Crystal record: AuInO2 (R-3m)

This crystal was built from AgInO2 (R-3m) by replacing Ag by Au.

We optimised the atoms and lattice with plane-wave PBEsol in VASP, keeping the symmetry. For comparison we relaxed it with the machine-learned potential MACE-MPA-0 and r2SCAN (VASP).

Computing times, on virtual CPUs of a shared AMD EPYC server
Method | k-points | One run
PBEsol (VASP) | 12×12×12 | 1.9 min on 1 CPU
r2SCAN (VASP) | 12×12×12 | 3.4 min on 2 CPUs
MACE-MPA-0 | n/a | under 1 s on 1 CPU
One run is the wall time to compute the 4-atom cell from scratch, at fixed geometry with those k-points, plus any analysis of its bands, orbitals and charges, which differs between methods.

The Fermi velocity is from interpolated bands, which at times puts it 10 to 20% too low. The density of states is a broadened average over interpolated bands, and can be 20% or more from the value at the Fermi level itself.

The crystal is trigonal (R-3m). Its primitive cell in POSCAR format:
AuInO2
1.0
-1.6568 2.8697 0
1.6568 2.8697 0
-1.6568 -0.9566 -6.1695
O Au In
2 1 1
Direct
0.89 0.22 0.3299
0.11 0.78 0.6701
0 0 0
0.5 0 0.5

At 0 K, PBEsol finds no imaginary vibration at the zone centre.

Property | Method and value
Band gap (eV) | PBEsol gives 0.00, r2SCAN gives 0.26
Formation energy (eV/atom) | PBEsol gives −1.036, MACE-MPA-0 gives −1.113
Volume per atom (Å³) | PBEsol gives 14.67, MACE-MPA-0 gives 15.57, r2SCAN gives 14.82
Bulk modulus (GPa) | MACE-MPA-0 gives 108
Density of states at E_F (states/eV per atom) | PBEsol gives 0.17
Shear modulus (GPa) | MACE-MPA-0 gives 37
Debye temperature from elasticity (K) | MACE-MPA-0 gives 270
Highest phonon at Γ (cm⁻¹) | PBEsol gives 625, MACE-MPA-0 gives 532, r2SCAN gives 644
Mean Fermi velocity (10⁵ m/s) | PBEsol gives 1.9

It has no band gap in PBEsol, and the states at the Fermi level are mainly Au d. Local-orbital LDA in the program SIESTA disagrees on the bulk modulus, giving 148 GPa.